Relaxed structures: SiGe

One point defect at a time was put into SiGe: Ge-on-Si antisite (next to 4 Ge); Ge-on-Si antisite (next to 2 Ge and 2 Si); Ge vacancy (next to 2 Ge and 2 Si). The perfect cell has 32 atoms. Its lattice was held, and the atoms relaxed.

SiGe (R3), relaxed in r2SCAN+rVV10:
{"group": "R3", "cell": {"a": 9.58, "c": 5.865}, "sites": [["Ge", "3a", 0, 0, 0.7903], ["Ge", "9b", 0.0349, 0.2642, 0.2686], ["Si", "3a", 0, 0, 0.1936], ["Si", "9b", 0.0951, 0.6962, 0.4035]]}

A neutral Ge-on-Si antisite (next to 4 Ge) in SiGe (R3), 32-atom cell, relaxed in r2SCAN:
{"group": "R3", "cell": {"a": 9.608, "c": 23.529}, "sites": [["Ge", "3a", 0, 0, 0.0523], ["Ge", "3a", 0, 0, 0.2013], ["Ge", "3a", 0, 0, 0.304], ["Ge", "3a", 0, 0, 0.5519], ["Ge", "3a", 0, 0, 0.8021], ["Ge", "9b", 0.1, 0.3974, 0.8493], ["Ge", "9b", 0.1043, 0.4032, 0.0991], ["Ge", "9b", 0.1047, 0.4025, 0.3493], ["Ge", "9b", 0.1059, 0.4021, 0.5997], ["Si", "3a", 0, 0, 0.4512], ["Si", "3a", 0, 0, 0.7015], ["Si", "3a", 0, 0, 0.9518], ["Si", "9b", 0.0282, 0.7606, 0.5659], ["Si", "9b", 0.0293, 0.7617, 0.3161], ["Si", "9b", 0.0294, 0.7618, 0.8158], ["Si", "9b", 0.0299, 0.7622, 0.0661]]}

A neutral Ge-on-Si antisite (next to 4 Ge) in SiGe (R3), 32-atom cell, relaxed in PBEsol:
{"group": "R3", "cell": {"a": 9.55, "c": 23.392}, "sites": [["Ge", "3a", 0, 0, 0.0538], ["Ge", "3a", 0, 0, 0.202], ["Ge", "3a", 0, 0, 0.3067], ["Ge", "3a", 0, 0, 0.5532], ["Ge", "3a", 0, 0, 0.8035], ["Ge", "9b", 0.0996, 0.3979, 0.8494], ["Ge", "9b", 0.1038, 0.4037, 0.0991], ["Ge", "9b", 0.1046, 0.403, 0.3492], ["Ge", "9b", 0.1062, 0.4024, 0.5997], ["Si", "3a", 0, 0, 0.4508], ["Si", "3a", 0, 0, 0.7013], ["Si", "3a", 0, 0, 0.9518], ["Si", "9b", 0.024, 0.7584, 0.5651], ["Si", "9b", 0.0254, 0.7594, 0.3155], ["Si", "9b", 0.0259, 0.76, 0.8153], ["Si", "9b", 0.0264, 0.7604, 0.0656]]}

A neutral Ge-on-Si antisite (next to 4 Ge) in SiGe (R3), 32-atom cell, relaxed in r2SCAN+rVV10:
{"group": "R3", "cell": {"a": 9.58, "c": 23.461}, "sites": [["Ge", "3a", 0, 0, 0.0525], ["Ge", "3a", 0, 0, 0.2013], ["Ge", "3a", 0, 0, 0.3043], ["Ge", "3a", 0, 0, 0.5521], ["Ge", "3a", 0, 0, 0.8022], ["Ge", "9b", 0.0999, 0.3976, 0.8493], ["Ge", "9b", 0.104, 0.4032, 0.0991], ["Ge", "9b", 0.1045, 0.4026, 0.3493], ["Ge", "9b", 0.1057, 0.4021, 0.5997], ["Si", "3a", 0, 0, 0.4511], ["Si", "3a", 0, 0, 0.7015], ["Si", "3a", 0, 0, 0.9518], ["Si", "9b", 0.0279, 0.7605, 0.5658], ["Si", "9b", 0.0289, 0.7615, 0.316], ["Si", "9b", 0.0291, 0.7617, 0.8158], ["Si", "9b", 0.0297, 0.7622, 0.066]]}

A neutral Ge-on-Si antisite (next to 2 Ge and 2 Si) in SiGe (R3), 32-atom cell, relaxed in r2SCAN:
32
Lattice="4.8041 -8.3209 0 4.8041 8.3209 0 4.8041 2.7736 7.8431" pbc="T T T"
Si 5.802 0.55 0.42
Si 2.376 3.032 0.397
Si 6.231 4.757 0.412
Ge 4.802 2.778 0.735
Si 9.612 0.003 1.15
Ge 8.164 -1.903 1.583
Ge 2.376 -0.294 1.576
Ge 8.674 2.2 1.578
Si 5.797 -4.981 2.336
Si 6.226 -0.787 2.375
Si 7.173 5.797 2.369
Ge 4.797 -2.766 2.69
Si 4.811 2.77 3.1
Ge 8.668 -3.359 3.54
Ge 3.402 0.845 3.526
Ge 7.18 2.478 3.543
Si 7.166 0.246 4.335
Ge 11.036 1.986 4.334
Si 5.799 6.076 4.328
Ge 9.585 -0.035 4.66
Si 9.611 5.542 5.057
Ge 7.175 -3.063 5.504
Ge 8.169 3.642 5.502
Ge 8.68 7.74 5.499
Si 5.8 0.543 6.296
Si 12 3.041 6.327
Si 6.236 4.754 6.291
Ge 4.814 2.774 6.628
Si 9.606 -0.001 7.022
Ge 8.166 -1.903 7.464
Ge 11.978 -0.282 7.454
Ge 8.682 2.2 7.458

A neutral Ge-on-Si antisite (next to 2 Ge and 2 Si) in SiGe (R3), 32-atom cell, relaxed in PBEsol:
32
Lattice="4.7749 -8.2704 0 4.7749 8.2704 0 4.7749 2.7568 7.7972" pbc="T T T"
Si 5.791 0.561 0.431
Si 2.362 2.99 0.404
Si 6.167 4.745 0.424
Ge 4.773 2.762 0.696
Si 9.552 0.003 1.15
Ge 8.115 -1.89 1.576
Ge 2.359 -0.285 1.562
Ge 8.616 2.184 1.568
Si 5.79 -4.937 2.333
Si 6.155 -0.762 2.378
Si 7.127 5.734 2.369
Ge 4.767 -2.749 2.639
Si 4.784 2.755 3.084
Ge 8.603 -3.345 3.517
Ge 3.407 0.827 3.497
Ge 7.137 2.471 3.522
Si 7.12 0.216 4.324
Ge 10.958 1.983 4.316
Si 5.785 6.047 4.313
Ge 9.528 -0.037 4.59
Si 9.554 5.506 5.029
Ge 7.13 -3.04 5.474
Ge 8.123 3.619 5.471
Ge 8.622 7.685 5.469
Si 5.79 0.553 6.273
Si 11.928 2.991 6.306
Si 6.172 4.742 6.268
Ge 4.787 2.757 6.559
Si 9.547 -0.002 6.976
Ge 8.122 -1.892 7.42
Ge 11.902 -0.266 7.408
Ge 8.625 2.181 7.412

A neutral Ge-on-Si antisite (next to 2 Ge and 2 Si) in SiGe (R3), 32-atom cell, relaxed in r2SCAN+rVV10:
32
Lattice="4.7901 -8.2967 0 4.7901 8.2967 0 4.7901 2.7656 7.8203" pbc="T T T"
Si 5.787 0.551 0.42
Si 2.37 3.021 0.398
Si 6.211 4.744 0.413
Ge 4.788 2.77 0.729
Si 9.584 0.003 1.149
Ge 8.141 -1.899 1.578
Ge 2.37 -0.289 1.57
Ge 8.646 2.193 1.573
Si 5.782 -4.965 2.331
Si 6.205 -0.784 2.37
Si 7.153 5.779 2.364
Ge 4.783 -2.758 2.678
Si 4.797 2.762 3.093
Ge 8.64 -3.35 3.529
Ge 3.395 0.841 3.515
Ge 7.16 2.474 3.532
Si 7.146 0.243 4.324
Ge 11.002 1.981 4.323
Si 5.784 6.06 4.317
Ge 9.558 -0.034 4.639
Si 9.583 5.525 5.044
Ge 7.155 -3.053 5.488
Ge 8.147 3.629 5.486
Ge 8.652 7.716 5.483
Si 5.785 0.543 6.28
Si 11.966 3.029 6.31
Si 6.215 4.741 6.275
Ge 4.8 2.766 6.604
Si 9.578 -0.001 7.001
Ge 8.144 -1.899 7.442
Ge 11.943 -0.279 7.431
Ge 8.655 2.192 7.436

A neutral Ge vacancy (next to 2 Ge and 2 Si) in SiGe (R3), 32-atom cell, relaxed in r2SCAN:
31
Lattice="4.8041 -8.3209 0 4.8041 8.3209 0 4.8041 2.7736 7.8431" pbc="T T T"
Si 5.815 0.506 0.36
Si 2.364 3.023 0.367
Si 6.188 4.778 0.426
Ge 4.769 2.742 0.825
Si 9.561 0.007 1.198
Ge 8.125 -1.887 1.592
Ge 8.66 2.22 1.647
Ge 2.323 -0.093 1.761
Si 5.917 -5.101 2.399
Si 6.191 -0.78 2.375
Si 7.182 5.886 2.381
Ge 4.833 -2.819 2.71
Si 4.552 2.744 3.232
Ge 8.646 -3.285 3.553
Ge 7.032 2.491 3.575
Si 7.165 -6.742 3.957
Si 7.195 0.234 4.327
Si 5.819 6.093 4.356
Ge 9.715 0.049 4.586
Si 9.526 5.614 5.088
Ge 8.476 7.869 5.379
Ge 7.119 -3.101 5.508
Ge 8.166 3.629 5.493
Si 5.712 0.527 6.242
Si 12.039 2.916 6.2
Si 6.242 4.745 6.283
Ge 4.829 2.79 6.662
Si 9.583 0.05 6.995
Ge 8.144 -1.895 7.472
Ge 11.946 -0.258 7.477
Ge 8.583 2.238 7.524

A neutral Ge vacancy (next to 2 Ge and 2 Si) in SiGe (R3), 32-atom cell, relaxed in PBEsol:
31
Lattice="4.7749 -8.2704 0 4.7749 8.2704 0 4.7749 2.7568 7.7972" pbc="T T T"
Si 5.802 0.504 0.356
Si 2.345 2.981 0.388
Si 6.13 4.761 0.433
Ge 4.748 2.717 0.817
Si 9.527 0.004 1.198
Ge 8.105 -1.892 1.573
Ge 8.591 2.199 1.639
Ge 2.342 -0.041 1.782
Si 5.891 -5.072 2.42
Si 6.154 -0.775 2.363
Si 7.145 5.852 2.363
Ge 4.81 -2.814 2.665
Si 4.503 2.682 3.244
Ge 8.606 -3.283 3.534
Ge 6.968 2.48 3.555
Si 11.867 1.563 3.954
Si 7.17 0.204 4.31
Si 5.81 6.087 4.342
Ge 9.675 0.091 4.53
Si 9.454 5.601 5.061
Ge 8.396 7.84 5.28
Ge 7.066 -3.073 5.471
Ge 8.119 3.608 5.459
Si 5.685 0.516 6.201
Si 11.94 2.867 6.155
Si 6.18 4.733 6.257
Ge 4.788 2.771 6.594
Si 9.527 0.056 6.962
Ge 8.103 -1.886 7.425
Ge 11.89 -0.255 7.412
Ge 8.508 2.223 7.492

A neutral Ge vacancy (next to 2 Ge and 2 Si) in SiGe (R3), 32-atom cell, relaxed in r2SCAN+rVV10:
31
Lattice="4.7901 -8.2967 0 4.7901 8.2967 0 4.7901 2.7656 7.8203" pbc="T T T"
Si 5.799 0.506 0.359
Si 2.357 3.01 0.371
Si 6.168 4.763 0.426
Ge 4.756 2.733 0.822
Si 9.538 0.007 1.195
Ge 8.105 -1.884 1.585
Ge 8.632 2.213 1.642
Ge 2.322 -0.085 1.759
Si 5.901 -5.084 2.399
Si 6.172 -0.778 2.369
Si 7.163 5.868 2.373
Ge 4.819 -2.813 2.698
Si 4.538 2.728 3.229
Ge 8.62 -3.279 3.541
Ge 7.011 2.488 3.563
Si 7.14 -6.731 3.95
Si 7.178 0.232 4.315
Si 5.803 6.081 4.344
Ge 9.689 0.058 4.568
Si 9.496 5.603 5.076
Ge 8.445 7.852 5.353
Ge 7.097 -3.09 5.49
Ge 8.145 3.618 5.477
Si 5.697 0.527 6.224
Si 11.998 2.902 6.181
Si 6.221 4.733 6.266
Ge 4.811 2.783 6.637
Si 9.557 0.05 6.977
Ge 8.122 -1.893 7.449
Ge 11.917 -0.257 7.452
Ge 8.553 2.23 7.504
